Relaxed structures: CaCuO2

In CaCuO2, one O atom in 16 was replaced by N, F or S. All runs used one cell of 32 atoms, in which the atoms and the lattice relaxed.

CaCuO2 (P4/mmm), relaxed in r2SCAN+D4:
{"group": "P4/mmm", "cell": {"a": 3.826, "c": 3.148}, "sites": [["Ca", "1a", 0, 0, 0], ["Cu", "1d", 0.5, 0.5, 0.5], ["O", "2e", 0, 0.5, 0.5]]}

N substituting for O in CaCuO2 (P4/mmm), 1 in 16, relaxed in r2SCAN:
{"group": "Immm", "cell": {"a": 7.632, "b": 7.679, "c": 12.737}, "sites": [["Ca", "8l", 0, 0.2482, 0.3755], ["Ca", "8l", 0, 0.25, 0.1258], ["Cu", "4e", 0.2495, 0.5, 0.5], ["Cu", "4f", 0.2446, 0.5, 0], ["Cu", "8m", 0.2495, 0.5, 0.2506], ["N", "2d", 0, 0.5, 0], ["O", "2a", 0, 0, 0], ["O", "2b", 0, 0.5, 0.5], ["O", "2c", 0, 0, 0.5], ["O", "4i", 0, 0, 0.2507], ["O", "4j", 0, 0.5, 0.2553], ["O", "8k", 0.25, 0.25, 0.25], ["O", "8n", 0.2485, 0.2511, 0.5]]}

N substituting for O in CaCuO2 (P4/mmm), 1 in 16, relaxed in PBEsol:
{"group": "Immm", "cell": {"a": 7.59, "b": 7.664, "c": 12.666}, "sites": [["Ca", "8l", 0, 0.2487, 0.1261], ["Ca", "8l", 0, 0.2488, 0.3755], ["Cu", "4e", 0.2497, 0.5, 0.5], ["Cu", "4f", 0.2442, 0.5, 0], ["Cu", "8m", 0.2495, 0.5, 0.2502], ["N", "2d", 0, 0.5, 0], ["O", "2a", 0, 0, 0], ["O", "2b", 0, 0.5, 0.5], ["O", "2c", 0, 0, 0.5], ["O", "4i", 0, 0, 0.2506], ["O", "4j", 0, 0.5, 0.2545], ["O", "8k", 0.25, 0.25, 0.25], ["O", "8n", 0.2488, 0.2514, 0.5]]}

N substituting for O in CaCuO2 (P4/mmm), 1 in 16, relaxed in r2SCAN+D4:
{"group": "Immm", "cell": {"a": 7.617, "b": 7.664, "c": 12.667}, "sites": [["Ca", "8l", 0, 0.2483, 0.3755], ["Ca", "8l", 0, 0.25, 0.1258], ["Cu", "4e", 0.2495, 0.5, 0.5], ["Cu", "4f", 0.2447, 0.5, 0], ["Cu", "8m", 0.2495, 0.5, 0.2506], ["N", "2d", 0, 0.5, 0], ["O", "2a", 0, 0, 0], ["O", "2b", 0, 0.5, 0.5], ["O", "2c", 0, 0, 0.5], ["O", "4i", 0, 0, 0.2507], ["O", "4j", 0, 0.5, 0.2551], ["O", "8k", 0.25, 0.25, 0.25], ["O", "8n", 0.2484, 0.2511, 0.5]]}

F substituting for O in CaCuO2 (P4/mmm), 1 in 16, relaxed in r2SCAN:
{"group": "Immm", "cell": {"a": 7.677, "b": 7.746, "c": 12.623}, "sites": [["Ca", "8m", 0.2405, 0, 0.1281], ["Ca", "8m", 0.2467, 0.5, 0.1255], ["Cu", "4g", 0, 0.2488, 0], ["Cu", "4h", 0, 0.2403, 0.5], ["Cu", "8l", 0, 0.2507, 0.2535], ["F", "2b", 0, 0.5, 0.5], ["O", "2a", 0, 0, 0], ["O", "2c", 0, 0, 0.5], ["O", "2d", 0, 0.5, 0], ["O", "4i", 0, 0, 0.2509], ["O", "4j", 0, 0.5, 0.2568], ["O", "8k", 0.25, 0.25, 0.25], ["O", "8n", 0.248, 0.2547, 0.5]]}

F substituting for O in CaCuO2 (P4/mmm), 1 in 16, relaxed in PBEsol:
{"group": "Immm", "cell": {"a": 7.641, "b": 7.715, "c": 12.568}, "sites": [["Ca", "8m", 0.24, 0, 0.1282], ["Ca", "8m", 0.2466, 0.5, 0.1256], ["Cu", "4g", 0, 0.2491, 0], ["Cu", "4h", 0, 0.2403, 0.5], ["Cu", "8l", 0, 0.2507, 0.2536], ["F", "2b", 0, 0.5, 0.5], ["O", "2a", 0, 0, 0], ["O", "2c", 0, 0, 0.5], ["O", "2d", 0, 0.5, 0], ["O", "4i", 0, 0, 0.2509], ["O", "4j", 0, 0.5, 0.2566], ["O", "8k", 0.25, 0.25, 0.25], ["O", "8n", 0.2482, 0.255, 0.5]]}

F substituting for O in CaCuO2 (P4/mmm), 1 in 16, relaxed in r2SCAN+D4:
{"group": "Immm", "cell": {"a": 7.662, "b": 7.73, "c": 12.557}, "sites": [["Ca", "8m", 0.2405, 0.5, 0.372], ["Ca", "8m", 0.2467, 0, 0.3745], ["Cu", "4g", 0, 0.2596, 0], ["Cu", "4h", 0, 0.2512, 0.5], ["Cu", "8l", 0, 0.2493, 0.2464], ["F", "2a", 0, 0, 0], ["O", "2b", 0, 0.5, 0.5], ["O", "2c", 0, 0, 0.5], ["O", "2d", 0, 0.5, 0], ["O", "4i", 0, 0, 0.2431], ["O", "4j", 0, 0.5, 0.2491], ["O", "8k", 0.25, 0.25, 0.25], ["O", "8n", 0.2481, 0.2453, 0]]}

S substituting for O in CaCuO2 (P4/mmm), 1 in 16, relaxed in r2SCAN:
{"group": "Immm", "cell": {"a": 7.728, "b": 7.831, "c": 12.857}, "sites": [["Ca", "8m", 0.2313, 0.5, 0.3677], ["Ca", "8m", 0.2455, 0, 0.3762], ["Cu", "4g", 0, 0.267, 0], ["Cu", "4h", 0, 0.2462, 0.5], ["Cu", "8l", 0, 0.2471, 0.2468], ["O", "2b", 0, 0.5, 0.5], ["O", "2c", 0, 0, 0.5], ["O", "2d", 0, 0.5, 0], ["O", "4i", 0, 0, 0.2559], ["O", "4j", 0, 0.5, 0.2455], ["O", "8k", 0.25, 0.25, 0.25], ["O", "8n", 0.2453, 0.2392, 0.5], ["S", "2a", 0, 0, 0]]}

S substituting for O in CaCuO2 (P4/mmm), 1 in 16, relaxed in PBEsol:
{"group": "Immm", "cell": {"a": 7.692, "b": 7.794, "c": 12.791}, "sites": [["Ca", "8m", 0.2312, 0, 0.1322], ["Ca", "8m", 0.2452, 0.5, 0.1239], ["Cu", "4g", 0, 0.2533, 0], ["Cu", "4h", 0, 0.2332, 0.5], ["Cu", "8l", 0, 0.2527, 0.2536], ["O", "2a", 0, 0, 0], ["O", "2c", 0, 0, 0.5], ["O", "2d", 0, 0.5, 0], ["O", "4i", 0, 0, 0.2545], ["O", "4j", 0, 0.5, 0.2441], ["O", "8k", 0.25, 0.25, 0.25], ["O", "8n", 0.2457, 0.2602, 0], ["S", "2b", 0, 0.5, 0.5]]}

S substituting for O in CaCuO2 (P4/mmm), 1 in 16, relaxed in r2SCAN+D4:
{"group": "Immm", "cell": {"a": 7.714, "b": 7.813, "c": 12.788}, "sites": [["Ca", "8m", 0.2311, 0.5, 0.3678], ["Ca", "8m", 0.2455, 0, 0.3761], ["Cu", "4g", 0, 0.2669, 0], ["Cu", "4h", 0, 0.2463, 0.5], ["Cu", "8l", 0, 0.2471, 0.2467], ["O", "2b", 0, 0.5, 0.5], ["O", "2c", 0, 0, 0.5], ["O", "2d", 0, 0.5, 0], ["O", "4i", 0, 0, 0.2559], ["O", "4j", 0, 0.5, 0.2453], ["O", "8k", 0.25, 0.25, 0.25], ["O", "8n", 0.2454, 0.2395, 0.5], ["S", "2a", 0, 0, 0]]}
